Relaxed structures: Hf3ZrO8

Biaxial strain was applied to Hf3ZrO8 in the (001) plane. Positive strain is tensile. The atoms and the rest of the lattice relaxed, so that the only stress is the imposed one.

Hf3ZrO8 (P-42m), -1.2% biaxial strain in the (001) plane, relaxed in PBEsol (VASP):
{"group": "P-42m", "cell": {"a": 4.975, "c": 5.171}, "sites": [["Hf", "1c", 0, 0, 0.5], ["Hf", "2e", 0, 0.5, 0], ["O", "4n", 0.2475, 0.2475, 0.2951], ["O", "4n", 0.2514, 0.2514, 0.7973], ["Zr", "1b", 0.5, 0.5, 0.5]]}

Hf3ZrO8 (P-42m), -2.4% biaxial strain in the (001) plane, relaxed in PBEsol (VASP):
{"group": "P-42m", "cell": {"a": 4.915, "c": 5.203}, "sites": [["Hf", "1c", 0, 0, 0.5], ["Hf", "2e", 0, 0.5, 0], ["O", "4n", 0.2477, 0.2477, 0.2941], ["O", "4n", 0.2511, 0.2511, 0.7964], ["Zr", "1b", 0.5, 0.5, 0.5]]}

Hf3ZrO8 (P-42m), -3.6% biaxial strain in the (001) plane, relaxed in PBEsol (VASP):
{"group": "P-42m", "cell": {"a": 4.854, "c": 5.242}, "sites": [["Hf", "1c", 0, 0, 0.5], ["Hf", "2e", 0, 0.5, 0], ["O", "4n", 0.2479, 0.2479, 0.2936], ["O", "4n", 0.251, 0.251, 0.7959], ["Zr", "1b", 0.5, 0.5, 0.5]]}

Hf3ZrO8 (P-42m), -3.6% biaxial strain in the (001) plane, other dimensions held, relaxed in PBEsol (VASP):
{"group": "P-42m", "cell": {"a": 4.854, "c": 5.142}, "sites": [["Hf", "1c", 0, 0, 0.5], ["Hf", "2e", 0, 0.5, 0], ["O", "4n", 0.2478, 0.2478, 0.2871], ["O", "4n", 0.251, 0.251, 0.7893], ["Zr", "1b", 0.5, 0.5, 0.5]]}
